Relaxed structures: Ga2AlSb3

In Ga2AlSb3, every Sb atom was replaced by P or As. Each began in the structure of Ga2AlSb3, and the atoms and the lattice relaxed within its symmetry.

Ga2AlSb3 (Imm2), relaxed in PBEsol (VASP):
{"group": "Imm2", "cell": {"a": 4.342, "b": 13.009, "c": 6.122}, "sites": [["Al", "2b", 0, 0.5, 0.0005], ["Ga", "4d", 0, 0.1671, 0], ["Sb", "2a", 0, 0, 0.7527], ["Sb", "4d", 0, 0.3325, 0.7484]]}

Ga2AlSb3 (Imm2), relaxed in LDA (CP2K):
{"group": "Imm2", "cell": {"a": 4.3, "b": 12.883, "c": 6.063}, "sites": [["Al", "2b", 0, 0.5, 0.0006], ["Ga", "4d", 0, 0.1671, 0], ["Sb", "2a", 0, 0, 0.7518], ["Sb", "4d", 0, 0.3328, 0.7488]]}

Ga2AlP3 (Imm2), relaxed in PBEsol (VASP):
{"group": "Imm2", "cell": {"a": 3.856, "b": 11.56, "c": 5.445}, "sites": [["Al", "2b", 0, 0.5, 0.9996], ["Ga", "4d", 0, 0.167, 0.0001], ["P", "2a", 0, 0, 0.2489], ["P", "4d", 0, 0.333, 0.2507]]}

Ga2AlAs3 (Imm2), relaxed in PBEsol (VASP):
{"group": "Imm2", "cell": {"a": 4.013, "b": 12.028, "c": 5.661}, "sites": [["Al", "2b", 0, 0.5, 0.0007], ["As", "2a", 0, 0, 0.7505], ["As", "4d", 0, 0.3332, 0.7495], ["Ga", "4d", 0, 0.1669, 0.9999]]}

Ga2AlAs3 (Imm2), relaxed in LDA (CP2K):
{"group": "Imm2", "cell": {"a": 3.983, "b": 11.935, "c": 5.618}, "sites": [["Al", "2b", 0, 0.5, 0.9991], ["As", "2a", 0, 0, 0.2504], ["As", "4d", 0, 0.3335, 0.2501], ["Ga", "4d", 0, 0.1669, 0.0002]]}
